Relaxed structures: As2Se3

In a sheet of As2Se3, a fraction x of the Se atoms was replaced by S. Every composition used one cell of 10 atoms with 6 of these sites, and the atoms and the in-plane lattice relaxed.

A sheet of As2Se2S, relaxed in PBEsol (VASP):
10
Lattice="4.1231 -0.0056 0 -0.1142 11.8681 0 0 0 15.9159" pbc="T T F"
Se 2.145 4.779 6.429
S 2.077 10.007 6.674
As 3.702 3.073 7.288
As 3.552 11.642 7.371
Se 0.123 7.393 7.462
Se 2.242 1.456 8.454
As 1.547 5.711 8.545
As 1.583 9.01 8.628
S 0.073 4.076 9.242
Se 0.026 10.716 9.487

A sheet of As4Se3S3, relaxed in PBEsol (VASP):
10
Lattice="4.1412 0.0182 0 -0.0515 11.6971 0 0 0 15.8876" pbc="T T F"
S 2.163 4.664 6.601
S 2.14 9.906 6.601
As 3.644 3.04 7.296
As 3.606 11.543 7.296
Se 0.205 7.277 7.415
S 2.297 1.437 8.275
As 1.653 5.649 8.561
As 1.638 8.917 8.561
Se 0.096 3.952 9.416
Se 0.066 10.601 9.416

A sheet of As4SeS5, relaxed in PBEsol (VASP):
10
Lattice="4.1214 0.0181 0 -0.0509 11.5604 0 0 0 15.8309" pbc="T T F"
S 2.159 4.689 6.559
S 2.136 9.712 6.559
As 3.652 3.082 7.266
As 3.615 11.332 7.266
S 0.247 7.192 7.542
Se 2.24 1.42 8.402
As 1.595 5.606 8.539
As 1.581 8.79 8.539
S 0.114 3.981 9.242
S 0.086 10.401 9.242
